Li2IrOsO6 (R-3)

The starting structure is that of LiOsO3 (R-3c), with 1/2 of the Os replaced by Ir in one ordered arrangement.

PBE: plane-wave DFT (VASP), gave the structure
SevenNet-0: machine-learned potential, relaxed for itself

Computing times, on virtual CPUs of a shared server
Method | k-points | One run
PBE (VASP) | 8×8×8 | 4.7 min on 1 CPU
SCAN (VASP) | 8×8×8 | 2.6 min on 6 CPUs
SevenNet-0 | n/a | under 1 s on 1 CPU
One run is the wall time to compute the 10-atom cell from scratch, at fixed geometry with those k-points, plus any analysis of its bands, orbitals and charges, which differs between methods.

The density of states is a broadened average over interpolated bands, and can be 20% or more from the value at the Fermi level itself. The k-mesh alone can make changes of about 3% in the density of states, so its trend here is hardly resolved.

Trigonal, R-3 (No. 148, hexagonal axes), with a = 5.126 Å, c = 13.254 Å
Li 6c (0, 0, 0.2229)
O 18f (0.0271, 0.3224, 0.0836)
Os 3a (0, 0, 0)
Ir 3b (0, 0, 1/2)

Property | PBE | SevenNet-0
Formation energy (eV/atom) | −1.268 | −1.269
Volume per atom (Å³) | 10.06 | 10.13
Bulk modulus (GPa) | n/a | 133
Density of states at E_F (states/eV per atom) | 0.44 | n/a

It has no band gap in PBE, and the states at the Fermi level are mainly Os d and O p.

At 0 K, SevenNet-0 finds no imaginary vibration in a supercell of 80 atoms.